Crystal record: ScCu4Al (F-43m)

The starting structure is a calculated one from the Alexandria database (agm002135338).

How was it computed?
Our DFT code relaxed the cell in r2SCAN, with our DFT code's soft PAW datasets, plane waves to 500 eV, Gaussian smearing of 0.1 eV. A copy was also relaxed with PBEsol (our DFT code).

Computing times, on virtual CPUs of a shared Intel Xeon server
Method | k-points | One run
r2SCAN (our DFT code) | 9×9×9 | 60 s on 1 CPU
PBEsol (our DFT code) | 9×9×9 | 47 s on 1 CPU
MS2 (GPAW) | 9×9×9 | not given
MS-B86bl (VASP) | 9×9×9 | not given
HSE06 (our DFT code) | 7×7×7 | 78 s on 4 CPUs
HSEsol (our DFT code) | 7×7×7 | 88 s on 4 CPUs
One run is the wall time to compute the 6-atom cell from scratch, at fixed geometry with those k-points, plus any analysis of its bands, orbitals and charges, which differs between methods.

The plasma energy is the unscreened one, from the bands' slopes on the Fermi surface, which was sampled on a fine grid of its own, and not on the k-mesh. It is not the plasmon's energy, which is shifted by transitions between bands. Among metals that have been measured, Drude fits to optical data mostly come within 10% of such values for simple and noble metals. They are up to about 40% lower for transition metals and their compounds, and lower still for strongly correlated ones. The product ρλ of resistivity and mean free path follows from the Fermi surface alone, which was sampled on a fine grid of its own, and not on the k-mesh. It assumes one mean free path λ for all electrons, and gives neither ρ nor λ by itself. The smaller it is, the less resistivity a thin film's or wire's surfaces add. As a guide to real films it is rough: among metals that have been measured, fits to resistivity against thickness match it for some, and are larger for most, at times tenfold.

What does the calculation predict?
Method | Formation energy (eV/atom) | Volume per atom (Å³) | Drude plasma energy (mean over directions), in eV | Resistivity times mean free path, ρλ (mean over directions), in 10⁻¹⁶ Ω m²
r2SCAN | −0.316 | 13.64 | 1.77 | 71.8
PBEsol | −0.308 | 13.46 | 1.89 | 56.0

It has no band gap in r2SCAN, and the states at the Fermi level are mainly Sc d and Al p. It has none in HSE06 or HSEsol either.

What is known of its stability?
At 0 K, r2SCAN finds no imaginary vibration in a supercell of 162 atoms.

Where are the atoms?
The crystal is cubic, F-43m (No. 216), with a = 6.892 Å. Its sites are Al 4c (1/4, 1/4, 1/4); Sc 4a (0, 0, 0); Cu 16e (0.125, 0.125, 0.625).